Relaxed structures: Ta2V2GeSi

Superlattices of Ta2V2GeSi and Zr2V2GeSi were built with (100) interfaces. Each has n planes of Ta and then n of Zr, and n was varied. Each stands free: its atoms and lattice relaxed, so the two kinds of layer share one in-plane lattice. The two pure crystals are given unstrained, in the same structure.

Ta2V2GeSi (P4mm), relaxed in PBEsol (VASP):
{"group": "P4mm", "cell": {"a": 3.542, "c": 6.994}, "sites": [["Ge", "1a", 0, 0, 0.385], ["Si", "1b", 0.5, 0.5, 0.8993], ["Ta", "1a", 0, 0, 0.0003], ["Ta", "1b", 0.5, 0.5, 0.2753], ["V", "2c", 0, 0.5, 0.6477]]}

ZrTaV2GeSi (P4mm), 1 + 1 superlattice, relaxed in PBEsol (VASP):
{"group": "P4mm", "cell": {"a": 3.6, "c": 7.111}, "sites": [["Ge", "1a", 0, 0, 0.3887], ["Si", "1b", 0.5, 0.5, 0.8937], ["Ta", "1b", 0.5, 0.5, 0.2789], ["V", "2c", 0, 0.5, 0.6446], ["Zr", "1a", 0, 0, 0.0048]]}

ZrTaV2GeSi (Pm), 2 + 2 superlattice, relaxed in PBEsol (VASP):
{"group": "Pm", "cell": {"a": 7.109, "b": 3.598, "c": 7.201, "beta": 90.09}, "sites": [["Ge", "1a", 0.6072, 0, 0.0064], ["Ge", "1a", 0.6143, 0, 0.4939], ["Si", "1b", 0.1012, 0.5, 0.2562], ["Si", "1b", 0.1088, 0.5, 0.7435], ["Ta", "1a", 0.9997, 0, 0.4979], ["Ta", "1b", 0.7248, 0.5, 0.2521], ["V", "1a", 0.3507, 0, 0.2534], ["V", "1a", 0.3556, 0, 0.7462], ["V", "1b", 0.351, 0.5, 0.0038], ["V", "1b", 0.3553, 0.5, 0.4966], ["Zr", "1a", 0.9975, 0, 0.0019], ["Zr", "1b", 0.7232, 0.5, 0.7481]]}

Zr2V2GeSi (P4mm), relaxed in r2SCAN (VASP):
{"group": "P4mm", "cell": {"a": 3.697, "c": 7.283}, "sites": [["Ge", "1a", 0, 0, 0.3966], ["Si", "1b", 0.5, 0.5, 0.8872], ["V", "2c", 0, 0.5, 0.6464], ["Zr", "1a", 0, 0, 0.999], ["Zr", "1b", 0.5, 0.5, 0.2796]]}
